Relaxed structures: TiMoCo6

One point defect at a time was put into TiMoCo6: Co vacancy (site 1 of 2); H interstitial. The perfect cell has 24 atoms. Its lattice was held, and the atoms relaxed.

TiMoCo6 (P-6m2), relaxed in r2SCAN+rVV10:
{"group": "P-6m2", "cell": {"a": 5.021, "c": 4.046}, "sites": [["Co", "3j", 0.159, 0.3179, 0], ["Co", "3k", 0.322, 0.161, 0.5], ["Mo", "1e", "2/3", "1/3", 0], ["Ti", "1d", "1/3", "2/3", 0.5]]}

A neutral Co vacancy (site 1 of 2) in TiMoCo6 (P-6m2), 24-atom cell, relaxed in r2SCAN:
23
Lattice="2.5178 -4.361 -4.0558 -5.0357 0 -4.0558 2.5178 4.361 -4.0558" pbc="T T T"
Co -1.219 0.691 -10.151
Co -0.011 -1.401 -10.128
Mo -0.028 -2.92 -8.061
Co -1.191 -0.7 -8.101
Co 1.194 -0.681 -8.091
Co 3.834 -0.681 -8.122
Co 0.001 1.385 -8.083
Mo -2.503 1.463 -8.112
Ti -2.491 -1.551 -6.079
Ti 2.51 -1.458 -6.084
Co 0.018 -1.365 -6.063
Co 1.22 0.736 -6.072
Ti -0.071 2.98 -6.088
Co -1.23 0.706 -6.05
Co 2.525 -2.987 -4.077
Mo -0.024 -2.925 -4.106
Co -3.835 -0.692 -4.085
Co -1.211 -0.699 -4.056
Co 1.218 -0.698 -4.051
Co 0.004 1.404 -4.06
Co -0.004 -1.418 -2.062
Co -1.173 0.699 -2.049
Co 1.247 0.689 -2.039

A neutral Co vacancy (site 1 of 2) in TiMoCo6 (P-6m2), 24-atom cell, relaxed in PBEsol:
23
Lattice="2.5101 -4.3476 -4.039 -5.0202 0 -4.039 2.5101 4.3476 -4.039" pbc="T T T"
Co -0.01 -1.396 -10.086
Co -1.214 0.689 -10.109
Co -1.19 -0.698 -8.069
Co 1.192 -0.682 -8.058
Co 3.821 -0.682 -8.087
Mo 2.483 1.429 -8.127
Mo -2.499 1.456 -8.078
Mo -0.031 -2.911 -8.029
Co 0 1.386 -8.05
Ti -2.478 -1.547 -6.055
Ti 2.503 -1.453 -6.058
Co 1.215 0.734 -6.05
Ti -0.069 2.975 -6.062
Co 0.019 -1.364 -6.038
Co -1.227 0.706 -6.025
Co 2.515 -2.974 -4.059
Co -3.82 -0.693 -4.067
Co -1.208 -0.697 -4.039
Co 1.219 -0.699 -4.033
Co 0.004 1.405 -4.045
Co -0.002 -1.416 -2.053
Co -1.172 0.699 -2.04
Co 1.243 0.686 -2.028

A neutral Co vacancy (site 1 of 2) in TiMoCo6 (P-6m2), 24-atom cell, relaxed in r2SCAN+rVV10:
23
Lattice="2.5107 -4.3486 -4.0456 -5.0213 0 -4.0456 2.5107 4.3486 -4.0456" pbc="T T T"
Co -0.01 -1.395 -10.102
Co -1.214 0.689 -10.126
Co -1.189 -0.698 -8.081
Co 1.191 -0.679 -8.072
Co 3.823 -0.681 -8.101
Co 0.002 1.382 -8.064
Mo -2.496 1.458 -8.091
Mo -0.03 -2.912 -8.038
Ti -2.481 -1.548 -6.064
Ti 2.503 -1.454 -6.068
Co 1.216 0.734 -6.058
Ti -0.071 2.974 -6.073
Co 0.019 -1.361 -6.048
Co -1.226 0.705 -6.035
Co 2.518 -2.977 -4.065
Mo -0.026 -2.918 -4.099
Co -3.824 -0.69 -4.073
Co 0.004 1.401 -4.05
Co -1.208 -0.697 -4.046
Co 1.215 -0.697 -4.041
Co -0.003 -1.414 -2.056
Co -1.17 0.697 -2.043
Co 1.244 0.687 -2.034

A neutral H interstitial in TiMoCo6 (P-6m2), 24-atom cell, relaxed in r2SCAN:
25
Lattice="2.5178 -4.361 -4.0558 -5.0357 0 -4.0558 2.5178 4.361 -4.0558" pbc="T T T"
Co 0.003 -1.406 -10.144
Co -1.214 0.695 -10.132
Co 1.222 0.706 -10.129
Co -1.206 -0.694 -8.118
Co 1.201 -0.688 -8.119
Co 3.836 -0.69 -8.108
Co 0 1.382 -8.105
Mo 2.529 1.443 -8.103
Mo -2.508 1.451 -8.117
Co -1.331 3.676 -8.097
H -1.302 -2.155 -7.142
Co 0.005 -1.411 -6.08
Ti 2.511 -1.449 -6.094
Co -1.2 0.694 -6.093
Co 1.222 0.699 -6.086
Ti -0.002 2.909 -6.076
Ti -2.595 -1.412 -6.004
Co 2.511 -2.97 -4.056
Co 1.196 -0.695 -4.057
Mo -2.442 1.411 -4.115
Co 0.015 1.384 -4.06
Co -1.19 -0.702 -4.05
Co -0.011 -1.409 -2.022
Co -1.208 0.702 -2.027
Co 1.214 0.711 -2.032

A neutral H interstitial in TiMoCo6 (P-6m2), 24-atom cell, relaxed in PBEsol:
25
Lattice="2.5101 -4.3476 -4.039 -5.0202 0 -4.039 2.5101 4.3476 -4.039" pbc="T T T"
Co 0.004 -1.401 -10.102
Co -1.211 0.694 -10.091
Co 1.218 0.703 -10.087
Co -1.203 -0.692 -8.087
Co 1.202 -0.689 -8.085
Co 3.82 -0.69 -8.074
Mo -2.502 1.447 -8.084
Co 0 1.382 -8.072
Mo 2.52 1.44 -8.07
Co -1.323 3.662 -8.063
H -1.297 -2.149 -7.104
Co 0.006 -1.407 -6.054
Ti 2.505 -1.445 -6.068
Co -1.196 0.692 -6.069
Co 1.219 0.696 -6.061
Ti -0.001 2.899 -6.051
Ti -2.585 -1.408 -5.98
Mo -2.439 1.409 -4.098
Co 2.503 -2.959 -4.041
Co -1.19 -0.701 -4.034
Co 1.197 -0.695 -4.039
Co 0.014 1.384 -4.043
Co -0.011 -1.404 -2.014
Co -1.206 0.7 -2.019
Co 1.21 0.708 -2.024

A neutral H interstitial in TiMoCo6 (P-6m2), 24-atom cell, relaxed in r2SCAN+rVV10:
25
Lattice="2.5107 -4.3486 -4.0456 -5.0213 0 -4.0456 2.5107 4.3486 -4.0456" pbc="T T T"
Co 0.003 -1.401 -10.119
Co -1.21 0.693 -10.107
Co 1.219 0.704 -10.104
Co -1.203 -0.692 -8.098
Co 1.198 -0.687 -8.099
Co 3.824 -0.689 -8.088
Mo -2.501 1.447 -8.097
Co 0.001 1.379 -8.085
Mo 2.522 1.44 -8.083
Co -1.327 3.665 -8.076
H -1.298 -2.149 -7.12
Co 0.005 -1.407 -6.065
Ti 2.504 -1.445 -6.079
Co -1.196 0.692 -6.078
Co 1.218 0.697 -6.071
Ti -0.002 2.9 -6.062
Ti -2.587 -1.407 -5.99
Mo -2.435 1.407 -4.105
Co 2.504 -2.961 -4.046
Co -1.188 -0.701 -4.04
Co 1.194 -0.694 -4.047
Co 0.015 1.381 -4.049
Co -0.011 -1.405 -2.018
Co -1.205 0.7 -2.023
Co 1.21 0.709 -2.027
